Crystal record: LiCrAsCl (P3m1)

LiCrAsCl was modelled from LiCrAsI (P3m1; itself made from MnTe by substitution) by replacing I by Cl.

Structure relaxed by PBE in the program GPAW. Relaxed separately: PBEsol+U (VASP; U = 3.7 eV on Cr d) and the machine-learned potential MACE-MPA-0.

Computing times, on virtual CPUs of a shared server
Method | k-points | One run
PBE (GPAW) | 9×9×4 | 39 s on 2 CPUs
PBEsol+U (VASP) | 9×9×4 | not given
TPSS (VASP) | 9×9×4 | not given
MACE-MPA-0 | n/a | under 1 s on 1 CPU
One run is the wall time to compute the 4-atom cell from scratch, at fixed geometry with those k-points, plus any analysis of its bands, orbitals and charges, which differs between methods.

In PBE, the valence edge lies off the points of symmetry and was only roughly located, which at times puts the hole mass 10% or more off. Bulk LiCrAsCl was computed with parallel spins. At its relaxed geometry under PBE, the lower of two antiparallel starts ends within 15 meV per magnetic atom, so the true order is left open.

data_LiCrAsCl
_symmetry_space_group_name_H-M 'P3m1'
_symmetry_Int_Tables_number 156
_cell_length_a 3.596
_cell_length_b 3.596
_cell_length_c 6.455
_cell_angle_alpha 90
_cell_angle_beta 90
_cell_angle_gamma 120
loop_
_atom_site_label
_atom_site_fract_x
_atom_site_fract_y
_atom_site_fract_z
Li1 0 0 0.9942
Cr1 0 0 0.5228
As1 0.6667 0.3333 0.7277
Cl1 0.3333 0.6667 0.2553

Property | Method and value
Band gap (eV) | PBE gives 0.80, PBEsol+U gives 0.00
Formation energy (eV/atom) | PBE gives −0.692, MACE-MPA-0 gives −0.668
Spin moment per atom (μB) | PBE gives 0.75, PBEsol+U gives 0.80
Volume per atom (Å³) | PBE gives 18.07, PBEsol+U gives 17.93, MACE-MPA-0 gives 18.27
Bulk modulus (GPa) | MACE-MPA-0 gives 41
Harmonic-mean electron mass (m_e) | PBE gives 1.024
Harmonic-mean hole mass (m_e) | PBE gives 1.79
Highest TO phonon at Γ (cm⁻¹) | PBE gives 318, PBEsol+U gives 326, MACE-MPA-0 gives 273

In PBE the valence edge is mainly Cr d and As p; the conduction edge is mainly Cr d.

At 0 K, PBE finds no imaginary vibration at the zone centre.